Relaxed structures: Hf2V3Co

One point defect at a time was put into Hf2V3Co: Hf-on-V antisite; B interstitial. The perfect cell has 24 atoms. Its lattice was held, and the atoms relaxed.

Hf2V3Co (R-3m), relaxed in r2SCAN+rVV10+SOC:
{"group": "R-3m", "cell": {"a": 5.077, "c": 12.314}, "sites": [["Co", "3a", 0, 0, 0], ["Hf", "6c", 0, 0, 0.3743], ["V", "9d", 0, 0.5, 0.5]]}

A neutral Hf-on-V antisite in Hf2V3Co (R-3m), 24-atom cell, relaxed in r2SCAN:
{"group": "C2/m", "cell": {"a": 10.121, "b": 10.191, "c": 7.181, "beta": 90.56}, "sites": [["Co", "4h", 0, 0.2471, 0.5], ["Co", "4i", 0.245, 0, 0.0056], ["Hf", "2b", 0, 0.5, 0], ["Hf", "4i", 0.1236, 0, 0.3766], ["Hf", "4i", 0.1257, 0.5, 0.3786], ["Hf", "8j", 0.1266, 0.2457, 0.1276], ["V", "2a", 0, 0, 0], ["V", "4f", 0.25, 0.25, 0.5], ["V", "8j", 0.1256, 0.123, 0.752], ["V", "8j", 0.1283, 0.3702, 0.7381]]}

A neutral Hf-on-V antisite in Hf2V3Co (R-3m), 24-atom cell, relaxed in PBEsol:
{"group": "C2/m", "cell": {"a": 10.073, "b": 10.08, "c": 7.125, "beta": 90.06}, "sites": [["Co", "4h", 0, 0.2474, 0.5], ["Co", "4i", 0.2451, 0, 0.0057], ["Hf", "2b", 0, 0.5, 0], ["Hf", "4i", 0.1231, 0, 0.3763], ["Hf", "4i", 0.1254, 0.5, 0.378], ["Hf", "8j", 0.1267, 0.2458, 0.1279], ["V", "2a", 0, 0, 0], ["V", "4f", 0.25, 0.25, 0.5], ["V", "8j", 0.1255, 0.123, 0.7518], ["V", "8j", 0.129, 0.3702, 0.7381]]}

A neutral Hf-on-V antisite in Hf2V3Co (R-3m), 24-atom cell, relaxed in r2SCAN+rVV10+SOC:
{"group": "C2/m", "cell": {"a": 10.088, "b": 10.153, "c": 7.156, "beta": 90.53}, "sites": [["Co", "4h", 0, 0.2472, 0.5], ["Co", "4i", 0.2452, 0, 0.0056], ["Hf", "2b", 0, 0.5, 0], ["Hf", "4i", 0.1235, 0, 0.3765], ["Hf", "4i", 0.1256, 0.5, 0.3785], ["Hf", "8j", 0.1266, 0.2458, 0.1276], ["V", "2a", 0, 0, 0], ["V", "4f", 0.25, 0.25, 0.5], ["V", "8j", 0.1256, 0.123, 0.7519], ["V", "8j", 0.1283, 0.3703, 0.7384]]}

A neutral B interstitial in Hf2V3Co (R-3m), 24-atom cell, relaxed in r2SCAN:
25
Lattice="0 5.8838 4.1172 -5.0956 2.9419 -4.1172 -5.0956 -2.9419 4.1172" pbc="T T T"
V -3.916 3.623 -1.994
Hf -7.789 1.387 -0.515
Hf -2.663 1.491 -0.471
Hf -5.135 5.774 -0.471
B -3.65 3.777 0.215
Hf -5.466 2.728 0.511
V -1.366 0.697 2.021
V -5.175 7.294 2.021
V -5.141 -1.503 2.106
V -6.422 0.668 2.074
V -3.885 0.685 2.061
V -7.729 2.93 2.074
V -2.627 2.915 2.059
V -8.968 5.125 2.106
V -6.445 5.118 2.061
V -3.884 5.093 2.059
V -1.296 5.136 2.11
Hf -5.075 2.954 3.608
Co -2.647 1.431 4.124
Co -7.242 1.703 4.068
Co -5.18 5.818 4.124
Co -0.073 5.842 4.142
Hf -2.606 4.379 4.62
Hf -5.138 -0.017 4.658
Hf -7.679 4.385 4.658

A neutral B interstitial in Hf2V3Co (R-3m), 24-atom cell, relaxed in PBEsol:
25
Lattice="0 5.8197 4.1106 -5.04 2.9098 -4.1106 -5.04 -2.9098 4.1106" pbc="T T T"
V -3.868 3.586 -1.981
Hf -7.715 1.365 -0.513
Hf -2.634 1.475 -0.465
Hf -5.08 5.711 -0.465
B -3.614 3.733 0.219
Hf -5.421 2.69 0.507
V -1.354 0.692 2.024
V -2.595 2.888 2.048
V -3.836 5.038 2.048
V -5.118 7.211 2.024
V -5.088 -1.484 2.096
V -6.356 0.653 2.072
V -3.846 0.678 2.055
V -7.653 2.898 2.072
V -6.376 5.06 2.055
V -1.279 5.081 2.116
Hf -5.011 2.927 3.598
Co -2.618 1.418 4.111
Co -7.148 1.692 4.071
Co -5.121 5.753 4.111
Co -0.071 5.779 4.143
Hf -5.081 -0.018 4.645
Hf -7.596 4.338 4.645
Hf -2.572 4.335 4.611
V -3.829 2.155 6.206

A neutral B interstitial in Hf2V3Co (R-3m), 24-atom cell, relaxed in r2SCAN+rVV10+SOC:
25
Lattice="0 5.862 4.1048 -5.0767 2.931 -4.1048 -5.0767 -2.931 4.1048" pbc="T T T"
V -3.901 3.61 -1.989
Hf -7.761 1.381 -0.513
Hf -2.653 1.485 -0.469
Hf -5.117 5.753 -0.469
B -3.638 3.762 0.213
Hf -5.449 2.716 0.51
V -1.361 0.694 2.017
V -5.156 7.267 2.017
V -5.122 -1.498 2.099
V -6.399 0.664 2.068
V -3.871 0.683 2.055
V -7.702 2.919 2.068
V -2.616 2.905 2.052
V -6.421 5.099 2.055
V -3.868 5.075 2.052
V -1.291 5.117 2.106
Hf -5.054 2.944 3.596
Co -2.637 1.426 4.111
Co -7.212 1.698 4.057
Co -5.16 5.796 4.111
Co -0.072 5.82 4.131
Hf -5.119 -0.018 4.643
Hf -7.651 4.369 4.643
Hf -2.595 4.364 4.606
V -3.858 2.175 6.203
